Relaxed structures: ReO3

In ReO3, one O atom in 24 was replaced by H, As or Br. All runs used one cell of 32 atoms, in which the atoms and the lattice relaxed.

H substituting for O in ReO3 (Pm-3m), 1 in 24, relaxed in r2SCAN:
{"group": "P4/mmm", "cell": {"a": 7.491, "c": 7.486}, "sites": [["H", "1a", 0, 0, 0], ["O", "1b", 0, 0, 0.5], ["O", "1c", 0.5, 0.5, 0], ["O", "1d", 0.5, 0.5, 0.5], ["O", "2e", 0, 0.5, 0.5], ["O", "2f", 0, 0.5, 0], ["O", "8s", 0, 0.2472, 0.2441], ["O", "8t", 0.2492, 0.5, 0.2501], ["Re", "2g", 0, 0, 0.2544], ["Re", "2h", 0.5, 0.5, 0.25], ["Re", "4i", 0, 0.5, 0.2491]]}

H substituting for O in ReO3 (Pm-3m), 1 in 24, relaxed in PBEsol:
{"group": "P4/mmm", "cell": {"a": 7.491, "c": 7.488}, "sites": [["H", "1a", 0, 0, 0], ["O", "1b", 0, 0, 0.5], ["O", "1c", 0.5, 0.5, 0], ["O", "1d", 0.5, 0.5, 0.5], ["O", "2e", 0, 0.5, 0.5], ["O", "2f", 0, 0.5, 0], ["O", "8s", 0, 0.2473, 0.244], ["O", "8t", 0.2494, 0.5, 0.2501], ["Re", "2g", 0, 0, 0.2544], ["Re", "2h", 0.5, 0.5, 0.25], ["Re", "4i", 0, 0.5, 0.2491]]}

As substituting for O in ReO3 (Pm-3m), 1 in 24, relaxed in r2SCAN:
32
Lattice="5.3421 -5.2585 0.0006 5.2988 5.2152 0.0006 0.0008 0 7.5094" pbc="T T T"
Re 5.317 -0.058 0.012
O 3.962 1.258 0.036
Re 7.946 2.56 0.006
O 6.603 1.28 0.094
O 1.325 -1.271 0.209
O 3.98 3.876 0.376
As 5.618 -3.593 1.89
O 2.802 -2.705 1.887
O 5.276 -0.14 1.889
O 2.131 2.088 1.889
O 3.983 3.872 3.4
O 1.328 -1.269 3.564
O 3.961 1.256 3.742
O 6.602 1.281 3.683
O 6.691 -1.37 3.788
Re 5.318 -0.058 3.765
Re 2.664 2.568 3.837
Re 7.948 2.558 3.769
Re 5.279 5.154 3.823
O 4.004 -1.382 3.854
O 9.233 1.199 3.922
O 1.342 1.293 4.187
O 5.362 0.016 5.643
O 7.768 2.628 5.642
O 2.956 2.826 5.643
O 5.112 4.845 5.643
O 1.344 1.292 7.1
O 4.001 -1.378 7.432
O 9.235 1.203 7.362
Re 2.664 2.569 7.45
O 6.689 -1.372 7.498
Re 5.279 5.156 7.462

As substituting for O in ReO3 (Pm-3m), 1 in 24, relaxed in PBEsol:
32
Lattice="5.3373 -5.2684 -0.0001 5.2991 5.2303 0 0 0.0001 7.5096" pbc="T T T"
Re 5.315 -0.054 0.01
O 3.966 1.266 0.028
Re 7.947 2.572 0.008
O 6.61 1.28 0.064
O 1.321 -1.29 0.181
O 3.977 3.884 0.355
As 5.612 -3.584 1.888
O 2.77 -2.709 1.887
O 5.289 -0.11 1.888
O 2.153 2.115 1.887
O 3.977 3.884 3.42
O 1.321 -1.29 3.594
O 3.966 1.266 3.747
O 6.609 1.28 3.711
O 3.996 -1.374 3.824
O 6.677 -1.375 3.78
Re 5.315 -0.053 3.765
Re 2.661 2.577 3.828
Re 7.947 2.572 3.767
Re 5.277 5.167 3.82
O 9.247 1.217 3.882
O 1.333 1.29 4.144
O 5.345 -0.005 5.643
O 7.812 2.633 5.643
O 2.924 2.816 5.643
O 5.105 4.875 5.643
O 1.333 1.289 7.141
O 9.247 1.217 7.404
O 3.996 -1.374 7.461
O 6.677 -1.375 7.505
Re 2.661 2.577 7.458
Re 5.276 5.167 7.465

Br substituting for O in ReO3 (Pm-3m), 1 in 24, relaxed in r2SCAN:
{"group": "Amm2", "cell": {"a": 7.567, "b": 10.66, "c": 10.426}, "sites": [["Br", "2b", 0.5, 0, 0.1227], ["O", "2a", 0, 0, 0.4956], ["O", "2a", 0, 0, 0.9528], ["O", "2b", 0.5, 0, 0.4944], ["O", "4d", 0, 0.2265, 0.7688], ["O", "4e", 0.5, 0.2398, 0.2315], ["O", "8f", 0.1956, 0.1315, 0.1222], ["O", "8f", 0.2495, 0.1261, 0.3706], ["O", "8f", 0.2497, 0.1229, 0.6232], ["O", "8f", 0.2844, 0.1236, 0.8786], ["Re", "4c", 0.2303, 0, 0.9983], ["Re", "4c", 0.25, 0, 0.4953], ["Re", "8f", 0.2474, 0.2465, 0.7481]]}

Br substituting for O in ReO3 (Pm-3m), 1 in 24, relaxed in PBEsol:
{"group": "Amm2", "cell": {"a": 7.567, "b": 10.65, "c": 10.443}, "sites": [["Br", "2b", 0.5, 0, 0.122], ["O", "2a", 0, 0, 0.4966], ["O", "2a", 0, 0, 0.954], ["O", "2b", 0.5, 0, 0.4942], ["O", "4d", 0, 0.2276, 0.7673], ["O", "4e", 0.5, 0.2388, 0.2322], ["O", "8f", 0.1978, 0.1309, 0.1221], ["O", "8f", 0.2488, 0.126, 0.371], ["O", "8f", 0.2505, 0.1231, 0.6233], ["O", "8f", 0.283, 0.1238, 0.878], ["Re", "4c", 0.231, 0, 0.9982], ["Re", "4c", 0.25, 0, 0.4957], ["Re", "8f", 0.2476, 0.2469, 0.7482]]}
